Relaxed structures: TiPt3

In TiPt3, one Ti atom in 8 was replaced by Ba, Ce or Gd. All runs used one cell of 32 atoms, in which the atoms and the lattice relaxed.

TiPt3 (Pm-3m), relaxed in PBEsol:
{"group": "Pm-3m", "cell": {"a": 3.9}, "sites": [["Pt", "3c", 0, 0.5, 0.5], ["Ti", "1a", 0, 0, 0]]}

Ba substituting for Ti in TiPt3 (Pm-3m), 1 in 8, relaxed in PBEsol:
{"group": "Pm-3m", "cell": {"a": 7.882}, "sites": [["Ba", "1a", 0, 0, 0], ["Pt", "12i", 0, 0.2624, 0.2624], ["Pt", "12j", 0.2529, 0.2529, 0.5], ["Ti", "1b", 0.5, 0.5, 0.5], ["Ti", "3c", 0, 0.5, 0.5], ["Ti", "3d", 0, 0, 0.5]]}

Ba substituting for Ti in TiPt3 (Pm-3m), 1 in 8, relaxed in r2SCAN:
{"group": "Pm-3m", "cell": {"a": 7.934}, "sites": [["Ba", "1a", 0, 0, 0], ["Pt", "12i", 0, 0.2637, 0.2637], ["Pt", "12j", 0.2532, 0.2532, 0.5], ["Ti", "1b", 0.5, 0.5, 0.5], ["Ti", "3c", 0, 0.5, 0.5], ["Ti", "3d", 0, 0, 0.5]]}

Ba substituting for Ti in TiPt3 (Pm-3m), 1 in 8, relaxed in HSE06:
{"group": "Pm-3m", "cell": {"a": 7.905}, "sites": [["Ba", "1a", 0, 0, 0], ["Pt", "12i", 0, 0.2632, 0.2632], ["Pt", "12j", 0.2532, 0.2532, 0.5], ["Ti", "1b", 0.5, 0.5, 0.5], ["Ti", "3c", 0, 0.5, 0.5], ["Ti", "3d", 0, 0, 0.5]]}

Ce substituting for Ti in TiPt3 (Pm-3m), 1 in 8, relaxed in PBEsol:
{"group": "Pm-3m", "cell": {"a": 7.856}, "sites": [["Ce", "1a", 0, 0, 0], ["Pt", "12i", 0, 0.2568, 0.2568], ["Pt", "12j", 0.2518, 0.2518, 0.5], ["Ti", "1b", 0.5, 0.5, 0.5], ["Ti", "3c", 0, 0.5, 0.5], ["Ti", "3d", 0, 0, 0.5]]}

Ce substituting for Ti in TiPt3 (Pm-3m), 1 in 8, relaxed in r2SCAN:
{"group": "Pm-3m", "cell": {"a": 7.903}, "sites": [["Ce", "1a", 0, 0, 0], ["Pt", "12i", 0, 0.2572, 0.2572], ["Pt", "12j", 0.2519, 0.2519, 0.5], ["Ti", "1b", 0.5, 0.5, 0.5], ["Ti", "3c", 0, 0.5, 0.5], ["Ti", "3d", 0, 0, 0.5]]}

Ce substituting for Ti in TiPt3 (Pm-3m), 1 in 8, relaxed in HSE06:
{"group": "Pm-3m", "cell": {"a": 7.875}, "sites": [["Ce", "1a", 0, 0, 0], ["Pt", "12i", 0, 0.2563, 0.2563], ["Pt", "12j", 0.2517, 0.2517, 0.5], ["Ti", "1b", 0.5, 0.5, 0.5], ["Ti", "3c", 0, 0.5, 0.5], ["Ti", "3d", 0, 0, 0.5]]}

Gd substituting for Ti in TiPt3 (Pm-3m), 1 in 8, spin-polarized, relaxed in PBEsol:
{"group": "Pm-3m", "cell": {"a": 7.846}, "sites": [["Gd", "1a", 0, 0, 0], ["Pt", "12i", 0, 0.2571, 0.2571], ["Pt", "12j", 0.2516, 0.2516, 0.5], ["Ti", "1b", 0.5, 0.5, 0.5], ["Ti", "3c", 0, 0.5, 0.5], ["Ti", "3d", 0, 0, 0.5]]}

Gd substituting for Ti in TiPt3 (Pm-3m), 1 in 8, spin-polarized, relaxed in r2SCAN:
{"group": "Pm-3m", "cell": {"a": 7.892}, "sites": [["Gd", "1a", 0, 0, 0], ["Pt", "12i", 0, 0.2576, 0.2576], ["Pt", "12j", 0.2517, 0.2517, 0.5], ["Ti", "1b", 0.5, 0.5, 0.5], ["Ti", "3c", 0, 0.5, 0.5], ["Ti", "3d", 0, 0, 0.5]]}

Gd substituting for Ti in TiPt3 (Pm-3m), 1 in 8, spin-polarized, relaxed in HSE06:
{"group": "Pm-3m", "cell": {"a": 7.87}, "sites": [["Gd", "1a", 0, 0, 0], ["Pt", "12i", 0, 0.2577, 0.2577], ["Pt", "12j", 0.2518, 0.2518, 0.5], ["Ti", "1b", 0.5, 0.5, 0.5], ["Ti", "3c", 0, 0.5, 0.5], ["Ti", "3d", 0, 0, 0.5]]}
